Relaxed structures: SnGe5Se5Te

Hydrostatic pressure was applied to SnGe5Se5Te. The atoms and the lattice relaxed at each pressure.

SnGe5Se5Te (P3m1), relaxed in HSE06 (our DFT code):
{"group": "P3m1", "cell": {"a": 4.014, "c": 21.258}, "sites": [["Ge", "1a", 0, 0, 0.002], ["Ge", "1a", 0, 0, 0.4817], ["Ge", "1b", "1/3", "2/3", 0.162], ["Ge", "1c", "2/3", "1/3", 0.3219], ["Ge", "1c", "2/3", "1/3", 0.8251], ["Se", "1a", 0, 0, 0.2603], ["Se", "1a", 0, 0, 0.7641], ["Se", "1b", "1/3", "2/3", 0.4202], ["Se", "1c", "2/3", "1/3", 0.1003], ["Se", "1c", "2/3", "1/3", 0.5799], ["Sn", "1b", "1/3", "2/3", 0.653], ["Te", "1b", "1/3", "2/3", 0.9294]]}

SnGe5Se5Te (P3m1), relaxed in BEEF-vdW (VASP):
{"group": "P3m1", "cell": {"a": 4.079, "c": 22.43}, "sites": [["Ge", "1a", 0, 0, 0.4806], ["Ge", "1a", 0, 0, 0.9999], ["Ge", "1b", "1/3", "2/3", 0.1604], ["Ge", "1c", "2/3", "1/3", 0.3208], ["Ge", "1c", "2/3", "1/3", 0.8226], ["Se", "1a", 0, 0, 0.2623], ["Se", "1a", 0, 0, 0.7646], ["Se", "1b", "1/3", "2/3", 0.4223], ["Se", "1c", "2/3", "1/3", 0.102], ["Se", "1c", "2/3", "1/3", 0.5822], ["Sn", "1b", "1/3", "2/3", 0.6515], ["Te", "1b", "1/3", "2/3", 0.9308]]}

SnGe5Se5Te (P3m1), relaxed in LDA+SOC (VASP):
{"group": "P3m1", "cell": {"a": 3.981, "c": 19.995}, "sites": [["Ge", "1a", 0, 0, 0.0074], ["Ge", "1a", 0, 0, 0.485], ["Ge", "1b", "1/3", "2/3", 0.1666], ["Ge", "1c", "2/3", "1/3", 0.326], ["Ge", "1c", "2/3", "1/3", 0.827], ["Se", "1a", 0, 0, 0.257], ["Se", "1a", 0, 0, 0.7586], ["Se", "1b", "1/3", "2/3", 0.4163], ["Se", "1c", "2/3", "1/3", 0.0979], ["Se", "1c", "2/3", "1/3", 0.575], ["Sn", "1b", "1/3", "2/3", 0.6562], ["Te", "1b", "1/3", "2/3", 0.9269]]}

SnGe5Se5Te (P3m1), relaxed in r2SCAN+SOC (our DFT code):
{"group": "P3m1", "cell": {"a": 4.007, "c": 21.757}, "sites": [["Ge", "1a", 0, 0, 0.0006], ["Ge", "1a", 0, 0, 0.4804], ["Ge", "1b", "1/3", "2/3", 0.1614], ["Ge", "1c", "2/3", "1/3", 0.321], ["Ge", "1c", "2/3", "1/3", 0.8245], ["Se", "1a", 0, 0, 0.2614], ["Se", "1a", 0, 0, 0.7656], ["Se", "1b", "1/3", "2/3", 0.4209], ["Se", "1c", "2/3", "1/3", 0.1019], ["Se", "1c", "2/3", "1/3", 0.5806], ["Sn", "1b", "1/3", "2/3", 0.6514], ["Te", "1b", "1/3", "2/3", 0.9303]]}

SnGe5Se5Te (P3m1), relaxed in LDA (CP2K):
{"group": "P3m1", "cell": {"a": 3.969, "c": 20.186}, "sites": [["Ge", "1a", 0, 0, 0.0061], ["Ge", "1a", 0, 0, 0.484], ["Ge", "1b", "1/3", "2/3", 0.1653], ["Ge", "1c", "2/3", "1/3", 0.3248], ["Ge", "1c", "2/3", "1/3", 0.8256], ["Se", "1a", 0, 0, 0.2583], ["Se", "1a", 0, 0, 0.7598], ["Se", "1b", "1/3", "2/3", 0.4177], ["Se", "1c", "2/3", "1/3", 0.099], ["Se", "1c", "2/3", "1/3", 0.5765], ["Sn", "1b", "1/3", "2/3", 0.6548], ["Te", "1b", "1/3", "2/3", 0.9282]]}

SnGe5Se5Te (P3m1), at 0.5 GPa, relaxed in HSE06 (our DFT code):
{"group": "P3m1", "cell": {"a": 4.007, "c": 21.012}, "sites": [["Ge", "1a", 0, 0, 0.0026], ["Ge", "1a", 0, 0, 0.4822], ["Ge", "1b", "1/3", "2/3", 0.1625], ["Ge", "1c", "2/3", "1/3", 0.3224], ["Ge", "1c", "2/3", "1/3", 0.8254], ["Se", "1a", 0, 0, 0.2598], ["Se", "1a", 0, 0, 0.7634], ["Se", "1b", "1/3", "2/3", 0.4198], ["Se", "1c", "2/3", "1/3", 0.0998], ["Se", "1c", "2/3", "1/3", 0.5794], ["Sn", "1b", "1/3", "2/3", 0.6536], ["Te", "1b", "1/3", "2/3", 0.929]]}

SnGe5Se5Te (P3m1), at 0.5 GPa, relaxed in PBEsol (our DFT code):
{"group": "P3m1", "cell": {"a": 3.991, "c": 20.088}, "sites": [["Ge", "1a", 0, 0, 0.0071], ["Ge", "1a", 0, 0, 0.4847], ["Ge", "1b", "1/3", "2/3", 0.1663], ["Ge", "1c", "2/3", "1/3", 0.3257], ["Ge", "1c", "2/3", "1/3", 0.8274], ["Se", "1a", 0, 0, 0.257], ["Se", "1a", 0, 0, 0.7594], ["Se", "1b", "1/3", "2/3", 0.4163], ["Se", "1c", "2/3", "1/3", 0.0978], ["Se", "1c", "2/3", "1/3", 0.5749], ["Sn", "1b", "1/3", "2/3", 0.6562], ["Te", "1b", "1/3", "2/3", 0.9271]]}

SnGe5Se5Te (P3m1), at 0.5 GPa, relaxed in r2SCAN (our DFT code):
{"group": "P3m1", "cell": {"a": 4.004, "c": 21.388}, "sites": [["Ge", "1a", 0, 0, 0.0014], ["Ge", "1a", 0, 0, 0.4812], ["Ge", "1b", "1/3", "2/3", 0.1619], ["Ge", "1c", "2/3", "1/3", 0.3217], ["Ge", "1c", "2/3", "1/3", 0.8248], ["Se", "1a", 0, 0, 0.2608], ["Se", "1a", 0, 0, 0.7645], ["Se", "1b", "1/3", "2/3", 0.4204], ["Se", "1c", "2/3", "1/3", 0.1012], ["Se", "1c", "2/3", "1/3", 0.5801], ["Sn", "1b", "1/3", "2/3", 0.6525], ["Te", "1b", "1/3", "2/3", 0.9296]]}

SnGe5Se5Te (P3m1), at 0.5 GPa, relaxed in BEEF-vdW (VASP):
{"group": "P3m1", "cell": {"a": 4.073, "c": 22.041}, "sites": [["Ge", "1a", 0, 0, 0.0005], ["Ge", "1a", 0, 0, 0.4814], ["Ge", "1b", "1/3", "2/3", 0.1609], ["Ge", "1c", "2/3", "1/3", 0.3211], ["Ge", "1c", "2/3", "1/3", 0.8234], ["Se", "1a", 0, 0, 0.2614], ["Se", "1a", 0, 0, 0.7642], ["Se", "1b", "1/3", "2/3", 0.4218], ["Se", "1c", "2/3", "1/3", 0.1012], ["Se", "1c", "2/3", "1/3", 0.5817], ["Sn", "1b", "1/3", "2/3", 0.6525], ["Te", "1b", "1/3", "2/3", 0.9301]]}

SnGe5Se5Te (P3m1), at 0.5 GPa, relaxed in LDA+SOC (VASP):
{"group": "P3m1", "cell": {"a": 3.973, "c": 19.886}, "sites": [["Ge", "1a", 0, 0, 0.008], ["Ge", "1a", 0, 0, 0.4855], ["Ge", "1b", "1/3", "2/3", 0.1671], ["Ge", "1c", "2/3", "1/3", 0.3264], ["Ge", "1c", "2/3", "1/3", 0.8274], ["Se", "1a", 0, 0, 0.2565], ["Se", "1a", 0, 0, 0.758], ["Se", "1b", "1/3", "2/3", 0.4158], ["Se", "1c", "2/3", "1/3", 0.0974], ["Se", "1c", "2/3", "1/3", 0.5744], ["Sn", "1b", "1/3", "2/3", 0.6568], ["Te", "1b", "1/3", "2/3", 0.9265]]}

SnGe5Se5Te (P3m1), at 0.5 GPa, relaxed in r2SCAN+SOC (our DFT code):
{"group": "P3m1", "cell": {"a": 4.003, "c": 21.417}, "sites": [["Ge", "1a", 0, 0, 0.0014], ["Ge", "1a", 0, 0, 0.4811], ["Ge", "1b", "1/3", "2/3", 0.1619], ["Ge", "1c", "2/3", "1/3", 0.3216], ["Ge", "1c", "2/3", "1/3", 0.8247], ["Se", "1a", 0, 0, 0.2609], ["Se", "1a", 0, 0, 0.7645], ["Se", "1b", "1/3", "2/3", 0.4205], ["Se", "1c", "2/3", "1/3", 0.1013], ["Se", "1c", "2/3", "1/3", 0.5801], ["Sn", "1b", "1/3", "2/3", 0.6523], ["Te", "1b", "1/3", "2/3", 0.9297]]}

SnGe5Se5Te (P3m1), at 1 GPa, relaxed in HSE06 (our DFT code):
{"group": "P3m1", "cell": {"a": 4.0, "c": 20.811}, "sites": [["Ge", "1a", 0, 0, 0.0032], ["Ge", "1a", 0, 0, 0.4827], ["Ge", "1b", "1/3", "2/3", 0.163], ["Ge", "1c", "2/3", "1/3", 0.3229], ["Ge", "1c", "2/3", "1/3", 0.8257], ["Se", "1a", 0, 0, 0.2594], ["Se", "1a", 0, 0, 0.7628], ["Se", "1b", "1/3", "2/3", 0.4193], ["Se", "1c", "2/3", "1/3", 0.0994], ["Se", "1c", "2/3", "1/3", 0.5788], ["Sn", "1b", "1/3", "2/3", 0.654], ["Te", "1b", "1/3", "2/3", 0.9286]]}

SnGe5Se5Te (P3m1), at 1 GPa, relaxed in PBEsol (our DFT code):
{"group": "P3m1", "cell": {"a": 3.982, "c": 19.985}, "sites": [["Ge", "1a", 0, 0, 0.0077], ["Ge", "1a", 0, 0, 0.485], ["Ge", "1b", "1/3", "2/3", 0.1667], ["Ge", "1c", "2/3", "1/3", 0.3261], ["Ge", "1c", "2/3", "1/3", 0.8278], ["Se", "1a", 0, 0, 0.2566], ["Se", "1a", 0, 0, 0.759], ["Se", "1b", "1/3", "2/3", 0.4158], ["Se", "1c", "2/3", "1/3", 0.0975], ["Se", "1c", "2/3", "1/3", 0.5744], ["Sn", "1b", "1/3", "2/3", 0.6565], ["Te", "1b", "1/3", "2/3", 0.9269]]}

SnGe5Se5Te (P3m1), at 1 GPa, relaxed in r2SCAN (our DFT code):
{"group": "P3m1", "cell": {"a": 3.997, "c": 21.133}, "sites": [["Ge", "1a", 0, 0, 0.002], ["Ge", "1a", 0, 0, 0.4817], ["Ge", "1b", "1/3", "2/3", 0.1624], ["Ge", "1c", "2/3", "1/3", 0.3222], ["Ge", "1c", "2/3", "1/3", 0.8251], ["Se", "1a", 0, 0, 0.2603], ["Se", "1a", 0, 0, 0.7637], ["Se", "1b", "1/3", "2/3", 0.42], ["Se", "1c", "2/3", "1/3", 0.1007], ["Se", "1c", "2/3", "1/3", 0.5795], ["Sn", "1b", "1/3", "2/3", 0.6531], ["Te", "1b", "1/3", "2/3", 0.9292]]}

SnGe5Se5Te (P3m1), at 1 GPa, relaxed in BEEF-vdW (VASP):
{"group": "P3m1", "cell": {"a": 4.066, "c": 21.723}, "sites": [["Ge", "1a", 0, 0, 0.0012], ["Ge", "1a", 0, 0, 0.482], ["Ge", "1b", "1/3", "2/3", 0.1615], ["Ge", "1c", "2/3", "1/3", 0.3216], ["Ge", "1c", "2/3", "1/3", 0.8239], ["Se", "1a", 0, 0, 0.2608], ["Se", "1a", 0, 0, 0.7635], ["Se", "1b", "1/3", "2/3", 0.4212], ["Se", "1c", "2/3", "1/3", 0.1006], ["Se", "1c", "2/3", "1/3", 0.581], ["Sn", "1b", "1/3", "2/3", 0.6531], ["Te", "1b", "1/3", "2/3", 0.9295]]}

SnGe5Se5Te (P3m1), at 1 GPa, relaxed in LDA+SOC (VASP):
{"group": "P3m1", "cell": {"a": 3.963, "c": 19.801}, "sites": [["Ge", "1a", 0, 0, 0.0085], ["Ge", "1a", 0, 0, 0.4858], ["Ge", "1b", "1/3", "2/3", 0.1675], ["Ge", "1c", "2/3", "1/3", 0.3268], ["Ge", "1c", "2/3", "1/3", 0.8279], ["Se", "1a", 0, 0, 0.2561], ["Se", "1a", 0, 0, 0.7577], ["Se", "1b", "1/3", "2/3", 0.4153], ["Se", "1c", "2/3", "1/3", 0.0971], ["Se", "1c", "2/3", "1/3", 0.5739], ["Sn", "1b", "1/3", "2/3", 0.6571], ["Te", "1b", "1/3", "2/3", 0.9263]]}

SnGe5Se5Te (P3m1), at 1 GPa, relaxed in r2SCAN+SOC (our DFT code):
{"group": "P3m1", "cell": {"a": 3.997, "c": 21.155}, "sites": [["Ge", "1a", 0, 0, 0.0021], ["Ge", "1a", 0, 0, 0.4817], ["Ge", "1b", "1/3", "2/3", 0.1624], ["Ge", "1c", "2/3", "1/3", 0.3222], ["Ge", "1c", "2/3", "1/3", 0.8249], ["Se", "1a", 0, 0, 0.2604], ["Se", "1a", 0, 0, 0.7637], ["Se", "1b", "1/3", "2/3", 0.42], ["Se", "1c", "2/3", "1/3", 0.1008], ["Se", "1c", "2/3", "1/3", 0.5795], ["Sn", "1b", "1/3", "2/3", 0.6529], ["Te", "1b", "1/3", "2/3", 0.9293]]}

SnGe5Se5Te (P3m1), at 1.5 GPa, relaxed in HSE06 (our DFT code):
{"group": "P3m1", "cell": {"a": 3.992, "c": 20.636}, "sites": [["Ge", "1a", 0, 0, 0.0037], ["Ge", "1a", 0, 0, 0.483], ["Ge", "1b", "1/3", "2/3", 0.1635], ["Ge", "1c", "2/3", "1/3", 0.3233], ["Ge", "1c", "2/3", "1/3", 0.826], ["Se", "1a", 0, 0, 0.259], ["Se", "1a", 0, 0, 0.7623], ["Se", "1b", "1/3", "2/3", 0.4189], ["Se", "1c", "2/3", "1/3", 0.0991], ["Se", "1c", "2/3", "1/3", 0.5783], ["Sn", "1b", "1/3", "2/3", 0.6545], ["Te", "1b", "1/3", "2/3", 0.9283]]}

SnGe5Se5Te (P3m1), at 1.5 GPa, relaxed in PBEsol (our DFT code):
{"group": "P3m1", "cell": {"a": 3.973, "c": 19.892}, "sites": [["Ge", "1a", 0, 0, 0.0081], ["Ge", "1a", 0, 0, 0.4853], ["Ge", "1b", "1/3", "2/3", 0.1671], ["Ge", "1c", "2/3", "1/3", 0.3264], ["Ge", "1c", "2/3", "1/3", 0.8281], ["Se", "1a", 0, 0, 0.2563], ["Se", "1a", 0, 0, 0.7586], ["Se", "1b", "1/3", "2/3", 0.4154], ["Se", "1c", "2/3", "1/3", 0.0972], ["Se", "1c", "2/3", "1/3", 0.5739], ["Sn", "1b", "1/3", "2/3", 0.6569], ["Te", "1b", "1/3", "2/3", 0.9266]]}

SnGe5Se5Te (P3m1), at 1.5 GPa, relaxed in r2SCAN (our DFT code):
{"group": "P3m1", "cell": {"a": 3.99, "c": 20.923}, "sites": [["Ge", "1a", 0, 0, 0.0026], ["Ge", "1a", 0, 0, 0.4821], ["Ge", "1b", "1/3", "2/3", 0.1629], ["Ge", "1c", "2/3", "1/3", 0.3227], ["Ge", "1c", "2/3", "1/3", 0.8253], ["Se", "1a", 0, 0, 0.2599], ["Se", "1a", 0, 0, 0.7631], ["Se", "1b", "1/3", "2/3", 0.4195], ["Se", "1c", "2/3", "1/3", 0.1003], ["Se", "1c", "2/3", "1/3", 0.579], ["Sn", "1b", "1/3", "2/3", 0.6536], ["Te", "1b", "1/3", "2/3", 0.9289]]}

SnGe5Se5Te (P3m1), at 1.5 GPa, relaxed in BEEF-vdW (VASP):
{"group": "P3m1", "cell": {"a": 4.058, "c": 21.454}, "sites": [["Ge", "1a", 0, 0, 0.0019], ["Ge", "1a", 0, 0, 0.4824], ["Ge", "1b", "1/3", "2/3", 0.162], ["Ge", "1c", "2/3", "1/3", 0.3221], ["Ge", "1c", "2/3", "1/3", 0.8244], ["Se", "1a", 0, 0, 0.2602], ["Se", "1a", 0, 0, 0.763], ["Se", "1b", "1/3", "2/3", 0.4206], ["Se", "1c", "2/3", "1/3", 0.1002], ["Se", "1c", "2/3", "1/3", 0.5804], ["Sn", "1b", "1/3", "2/3", 0.6537], ["Te", "1b", "1/3", "2/3", 0.9291]]}

SnGe5Se5Te (P3m1), at 1.5 GPa, relaxed in LDA+SOC (VASP):
{"group": "P3m1", "cell": {"a": 3.955, "c": 19.71}, "sites": [["Ge", "1a", 0, 0, 0.009], ["Ge", "1a", 0, 0, 0.4861], ["Ge", "1b", "1/3", "2/3", 0.168], ["Ge", "1c", "2/3", "1/3", 0.3272], ["Ge", "1c", "2/3", "1/3", 0.8283], ["Se", "1a", 0, 0, 0.2557], ["Se", "1a", 0, 0, 0.7573], ["Se", "1b", "1/3", "2/3", 0.4148], ["Se", "1c", "2/3", "1/3", 0.0968], ["Se", "1c", "2/3", "1/3", 0.5733], ["Sn", "1b", "1/3", "2/3", 0.6575], ["Te", "1b", "1/3", "2/3", 0.9261]]}

SnGe5Se5Te (P3m1), at 1.5 GPa, relaxed in r2SCAN+SOC (our DFT code):
{"group": "P3m1", "cell": {"a": 3.99, "c": 20.936}, "sites": [["Ge", "1a", 0, 0, 0.0027], ["Ge", "1a", 0, 0, 0.4821], ["Ge", "1b", "1/3", "2/3", 0.1629], ["Ge", "1c", "2/3", "1/3", 0.3227], ["Ge", "1c", "2/3", "1/3", 0.8252], ["Se", "1a", 0, 0, 0.26], ["Se", "1a", 0, 0, 0.763], ["Se", "1b", "1/3", "2/3", 0.4196], ["Se", "1c", "2/3", "1/3", 0.1004], ["Se", "1c", "2/3", "1/3", 0.579], ["Sn", "1b", "1/3", "2/3", 0.6535], ["Te", "1b", "1/3", "2/3", 0.9289]]}

SnGe5Se5Te (P3m1), at 1.5 GPa, relaxed in B3LYP (our DFT code) (doubtful: it relaxed to a cell whose proportions differ from the given one's by over 8%):
{"group": "P3m1", "cell": {"a": 4.033, "c": 22.871}, "sites": [["Ge", "1a", 0, 0, 0.4797], ["Ge", "1a", 0, 0, 0.9987], ["Ge", "1b", "1/3", "2/3", 0.1598], ["Ge", "1c", "2/3", "1/3", 0.3197], ["Ge", "1c", "2/3", "1/3", 0.8221], ["Se", "1a", 0, 0, 0.263], ["Se", "1a", 0, 0, 0.7659], ["Se", "1b", "1/3", "2/3", 0.423], ["Se", "1c", "2/3", "1/3", 0.103], ["Se", "1c", "2/3", "1/3", 0.5832], ["Sn", "1b", "1/3", "2/3", 0.65], ["Te", "1b", "1/3", "2/3", 0.9319]]}

SnGe5Se5Te (P3m1), at 1.5 GPa, relaxed in LDA (CP2K):
{"group": "P3m1", "cell": {"a": 3.944, "c": 19.883}, "sites": [["Ge", "1a", 0, 0, 0.0073], ["Ge", "1a", 0, 0, 0.4848], ["Ge", "1b", "1/3", "2/3", 0.1664], ["Ge", "1c", "2/3", "1/3", 0.3257], ["Ge", "1c", "2/3", "1/3", 0.8265], ["Se", "1a", 0, 0, 0.2573], ["Se", "1a", 0, 0, 0.7587], ["Se", "1b", "1/3", "2/3", 0.4166], ["Se", "1c", "2/3", "1/3", 0.0983], ["Se", "1c", "2/3", "1/3", 0.5752], ["Sn", "1b", "1/3", "2/3", 0.6557], ["Te", "1b", "1/3", "2/3", 0.9274]]}
